Relaxed structures: MgSc2SnN4

In MgSc2SnN4, every Sc atom was replaced by Ga or In. Each began in the structure of MgSc2SnN4, and the atoms and the lattice relaxed within its symmetry.

MgSc2SnN4 (Pmm2), relaxed in PBEsol (our DFT code):
{"group": "Pmm2", "cell": {"a": 3.627, "b": 4.511, "c": 6.438}, "sites": [["Mg", "1b", 0, 0.5, 0.6603], ["N", "1a", 0, 0, 0.6713], ["N", "1b", 0, 0.5, 0.004], ["N", "1c", 0.5, 0, 0.1636], ["N", "1d", 0.5, 0.5, 0.4937], ["Sc", "1a", 0, 0, 0.9879], ["Sc", "1c", 0.5, 0, 0.5089], ["Sn", "1d", 0.5, 0.5, 0.177]]}

MgSc2SnN4 (Pmm2), relaxed in r2SCAN+SOC (our DFT code):
{"group": "Pmm2", "cell": {"a": 3.64, "b": 4.524, "c": 6.457}, "sites": [["Mg", "1b", 0, 0.5, 0.6596], ["N", "1a", 0, 0, 0.6713], ["N", "1b", 0, 0.5, 0.0054], ["N", "1c", 0.5, 0, 0.1635], ["N", "1d", 0.5, 0.5, 0.4929], ["Sc", "1a", 0, 0, 0.9878], ["Sc", "1c", 0.5, 0, 0.5091], ["Sn", "1d", 0.5, 0.5, 0.177]]}

MgSc2SnN4 (Pmm2), relaxed in TM (VASP):
{"group": "Pmm2", "cell": {"a": 3.644, "b": 4.535, "c": 6.466}, "sites": [["Mg", "1b", 0, 0.5, 0.66], ["N", "1a", 0, 0, 0.6709], ["N", "1b", 0, 0.5, 0.0029], ["N", "1c", 0.5, 0, 0.1643], ["N", "1d", 0.5, 0.5, 0.4946], ["Sc", "1a", 0, 0, 0.9877], ["Sc", "1c", 0.5, 0, 0.5087], ["Sn", "1d", 0.5, 0.5, 0.1775]]}

MgSc2SnN4 (Pmm2), relaxed in r2SCAN0 (our DFT code):
{"group": "Pmm2", "cell": {"a": 3.624, "b": 4.491, "c": 6.436}, "sites": [["Mg", "1b", 0, 0.5, 0.6592], ["N", "1a", 0, 0, 0.6715], ["N", "1b", 0, 0.5, 0.0079], ["N", "1c", 0.5, 0, 0.1634], ["N", "1d", 0.5, 0.5, 0.4912], ["Sc", "1a", 0, 0, 0.9877], ["Sc", "1c", 0.5, 0, 0.509], ["Sn", "1d", 0.5, 0.5, 0.1768]]}

MgSc2SnN4 (Pmm2), relaxed in WC (SIESTA):
{"group": "Pmm2", "cell": {"a": 3.648, "b": 4.554, "c": 6.464}, "sites": [["Mg", "1b", 0, 0.5, 0.6601], ["N", "1a", 0, 0, 0.671], ["N", "1b", 0, 0.5, 0.0014], ["N", "1c", 0.5, 0, 0.1636], ["N", "1d", 0.5, 0.5, 0.496], ["Sc", "1a", 0, 0, 0.9878], ["Sc", "1c", 0.5, 0, 0.5092], ["Sn", "1d", 0.5, 0.5, 0.1776]]}

MgGa2SnN4 (Pmm2), unstable to distortion according to a learned potential, relaxed in HSE06 (our DFT code):
{"group": "Pmm2", "cell": {"a": 3.455, "b": 4.542, "c": 6.116}, "sites": [["Ga", "1a", 0, 0, 0.9843], ["Ga", "1c", 0.5, 0, 0.5163], ["Mg", "1b", 0, 0.5, 0.6623], ["N", "1a", 0, 0, 0.6694], ["N", "1b", 0, 0.5, 0.9998], ["N", "1c", 0.5, 0, 0.1607], ["N", "1d", 0.5, 0.5, 0.4978], ["Sn", "1d", 0.5, 0.5, 0.1761]]}

MgGa2SnN4 (Pmm2), unstable to distortion according to a learned potential, relaxed in PBEsol (our DFT code):
{"group": "Pmm2", "cell": {"a": 3.461, "b": 4.547, "c": 6.142}, "sites": [["Ga", "1a", 0, 0, 0.9839], ["Ga", "1c", 0.5, 0, 0.5163], ["Mg", "1b", 0, 0.5, 0.6624], ["N", "1a", 0, 0, 0.6694], ["N", "1b", 0, 0.5, 0.9982], ["N", "1c", 0.5, 0, 0.161], ["N", "1d", 0.5, 0.5, 0.4987], ["Sn", "1d", 0.5, 0.5, 0.1768]]}

MgGa2SnN4 (Pmm2), unstable to distortion according to a learned potential, relaxed in r2SCAN (our DFT code):
{"group": "Pmm2", "cell": {"a": 3.461, "b": 4.543, "c": 6.133}, "sites": [["Ga", "1a", 0, 0, 0.9838], ["Ga", "1c", 0.5, 0, 0.5169], ["Mg", "1b", 0, 0.5, 0.6624], ["N", "1a", 0, 0, 0.6694], ["N", "1b", 0, 0.5, 0.9987], ["N", "1c", 0.5, 0, 0.1606], ["N", "1d", 0.5, 0.5, 0.4986], ["Sn", "1d", 0.5, 0.5, 0.1764]]}

MgGa2SnN4 (Pmm2), unstable to distortion according to a learned potential, relaxed in r2SCAN+SOC (our DFT code):
{"group": "Pmm2", "cell": {"a": 3.461, "b": 4.543, "c": 6.132}, "sites": [["Ga", "1a", 0, 0, 0.9838], ["Ga", "1c", 0.5, 0, 0.5168], ["Mg", "1b", 0, 0.5, 0.6624], ["N", "1a", 0, 0, 0.6694], ["N", "1b", 0, 0.5, 0.9987], ["N", "1c", 0.5, 0, 0.1606], ["N", "1d", 0.5, 0.5, 0.4985], ["Sn", "1d", 0.5, 0.5, 0.1764]]}

MgGa2SnN4 (Pmm2), unstable to distortion according to a learned potential, relaxed in r2SCAN0 (our DFT code):
{"group": "Pmm2", "cell": {"a": 3.44, "b": 4.502, "c": 6.089}, "sites": [["Ga", "1a", 0, 0, 0.984], ["Ga", "1c", 0.5, 0, 0.5167], ["Mg", "1b", 0, 0.5, 0.6625], ["N", "1a", 0, 0, 0.6695], ["N", "1b", 0, 0.5, 0], ["N", "1c", 0.5, 0, 0.1605], ["N", "1d", 0.5, 0.5, 0.4976], ["Sn", "1d", 0.5, 0.5, 0.1758]]}

MgGa2SnN4 (Pmm2), unstable to distortion according to a learned potential, relaxed in WC (SIESTA):
{"group": "Pmm2", "cell": {"a": 3.487, "b": 4.596, "c": 6.187}, "sites": [["Ga", "1a", 0, 0, 0.9836], ["Ga", "1c", 0.5, 0, 0.5165], ["Mg", "1b", 0, 0.5, 0.6618], ["N", "1a", 0, 0, 0.6692], ["N", "1b", 0, 0.5, 0.9966], ["N", "1c", 0.5, 0, 0.1615], ["N", "1d", 0.5, 0.5, 0.5001], ["Sn", "1d", 0.5, 0.5, 0.1774]]}

MgIn2SnN4 (Pmm2), unstable to distortion according to a learned potential, relaxed in PBEsol (our DFT code):
{"group": "Pmm2", "cell": {"a": 3.658, "b": 4.705, "c": 6.537}, "sites": [["In", "1a", 0, 0, 0.9878], ["In", "1c", 0.5, 0, 0.5081], ["Mg", "1b", 0, 0.5, 0.6563], ["N", "1a", 0, 0, 0.6692], ["N", "1b", 0, 0.5, 0.0082], ["N", "1c", 0.5, 0, 0.1676], ["N", "1d", 0.5, 0.5, 0.4905], ["Sn", "1d", 0.5, 0.5, 0.1791]]}

MgIn2SnN4 (Pmm2), unstable to distortion according to a learned potential, relaxed in TM (VASP):
{"group": "Pmm2", "cell": {"a": 3.666, "b": 4.698, "c": 6.557}, "sites": [["In", "1a", 0, 0, 0.9876], ["In", "1c", 0.5, 0, 0.5077], ["Mg", "1b", 0, 0.5, 0.6568], ["N", "1a", 0, 0, 0.6691], ["N", "1b", 0, 0.5, 0.0066], ["N", "1c", 0.5, 0, 0.1681], ["N", "1d", 0.5, 0.5, 0.4916], ["Sn", "1d", 0.5, 0.5, 0.1792]]}

MgIn2SnN4 (Pmm2), unstable to distortion according to a learned potential, relaxed in WC (SIESTA):
{"group": "Pmm2", "cell": {"a": 3.69, "b": 4.772, "c": 6.579}, "sites": [["In", "1a", 0, 0, 0.9879], ["In", "1c", 0.5, 0, 0.5085], ["Mg", "1b", 0, 0.5, 0.6559], ["N", "1a", 0, 0, 0.6688], ["N", "1b", 0, 0.5, 0.0057], ["N", "1c", 0.5, 0, 0.1676], ["N", "1d", 0.5, 0.5, 0.4926], ["Sn", "1d", 0.5, 0.5, 0.1796]]}

MgGa2SnN4 (Pmm2), held on the lattice of MgSc2SnN4, relaxed in HSE06 (our DFT code):
{"group": "Pmm2", "cell": {"a": 3.632, "b": 4.511, "c": 6.45}, "sites": [["Ga", "1a", 0, 0, 0.9826], ["Ga", "1c", 0.5, 0, 0.531], ["Mg", "1b", 0, 0.5, 0.6601], ["N", "1a", 0, 0, 0.6728], ["N", "1b", 0, 0.5, 0.0079], ["N", "1c", 0.5, 0, 0.1434], ["N", "1d", 0.5, 0.5, 0.4927], ["Sn", "1d", 0.5, 0.5, 0.1762]]}

MgGa2SnN4 (Pmm2), held on the lattice of MgSc2SnN4, relaxed in PBEsol (our DFT code):
{"group": "Pmm2", "cell": {"a": 3.627, "b": 4.511, "c": 6.438}, "sites": [["Ga", "1a", 0, 0, 0.9819], ["Ga", "1c", 0.5, 0, 0.5289], ["Mg", "1b", 0, 0.5, 0.6608], ["N", "1a", 0, 0, 0.6721], ["N", "1b", 0, 0.5, 0.0057], ["N", "1c", 0.5, 0, 0.1454], ["N", "1d", 0.5, 0.5, 0.4946], ["Sn", "1d", 0.5, 0.5, 0.1772]]}

MgGa2SnN4 (Pmm2), held on the lattice of MgSc2SnN4, relaxed in r2SCAN (our DFT code):
{"group": "Pmm2", "cell": {"a": 3.641, "b": 4.524, "c": 6.457}, "sites": [["Ga", "1a", 0, 0, 0.9821], ["Ga", "1c", 0.5, 0, 0.5316], ["Mg", "1b", 0, 0.5, 0.6605], ["N", "1a", 0, 0, 0.6727], ["N", "1b", 0, 0.5, 0.0065], ["N", "1c", 0.5, 0, 0.1428], ["N", "1d", 0.5, 0.5, 0.494], ["Sn", "1d", 0.5, 0.5, 0.1765]]}

MgGa2SnN4 (Pmm2), held on the lattice of MgSc2SnN4, relaxed in TM (VASP):
{"group": "Pmm2", "cell": {"a": 3.644, "b": 4.534, "c": 6.465}, "sites": [["Ga", "1a", 0, 0, 0.9819], ["Ga", "1c", 0.5, 0, 0.5311], ["Mg", "1b", 0, 0.5, 0.6605], ["N", "1a", 0, 0, 0.6721], ["N", "1b", 0, 0.5, 0.0037], ["N", "1c", 0.5, 0, 0.1452], ["N", "1d", 0.5, 0.5, 0.4954], ["Sn", "1d", 0.5, 0.5, 0.1766]]}

MgGa2SnN4 (Pmm2), held on the lattice of MgSc2SnN4, relaxed in WC (SIESTA):
{"group": "Pmm2", "cell": {"a": 3.648, "b": 4.554, "c": 6.464}, "sites": [["Ga", "1a", 0, 0, 0.9815], ["Ga", "1c", 0.5, 0, 0.5268], ["Mg", "1b", 0, 0.5, 0.6603], ["N", "1a", 0, 0, 0.6712], ["N", "1b", 0, 0.5, 0.0035], ["N", "1c", 0.5, 0, 0.1482], ["N", "1d", 0.5, 0.5, 0.4968], ["Sn", "1d", 0.5, 0.5, 0.1782]]}
